Relaxed structures: YSc2InN4

In YSc2InN4, a fraction x of the Y atoms was replaced by Al. Every composition used one cell of 16 atoms with 2 of these sites, and the atoms and the lattice relaxed.

YAlSc4In2N8 (C2/m), relaxed in PBEsol (VASP):
{"group": "C2/m", "cell": {"a": 11.063, "b": 6.43, "c": 6.402, "beta": 125.1}, "sites": [["Al", "2d", 0, 0.5, 0.5], ["In", "4e", 0.25, 0.25, 0], ["N", "4i", 0.2384, 0.5, 0.7332], ["N", "4i", 0.2442, 0.5, 0.2567], ["N", "8j", 0.0058, 0.2581, 0.2529], ["Sc", "2a", 0, 0, 0], ["Sc", "2b", 0, 0.5, 0], ["Sc", "4f", 0.25, 0.25, 0.5], ["Y", "2c", 0, 0, 0.5]]}

YAlSc4In2N8 (C2/m), relaxed in LDA (SIESTA):
{"group": "C2/m", "cell": {"a": 10.989, "b": 6.391, "c": 6.358, "beta": 125.05}, "sites": [["Al", "2d", 0, 0.5, 0.5], ["In", "4e", 0.25, 0.25, 0], ["N", "4i", 0.2391, 0.5, 0.7326], ["N", "4i", 0.2439, 0.5, 0.2578], ["N", "8j", 0.0065, 0.2584, 0.2531], ["Sc", "2a", 0, 0, 0], ["Sc", "2b", 0, 0.5, 0], ["Sc", "4f", 0.25, 0.25, 0.5], ["Y", "2c", 0, 0, 0.5]]}
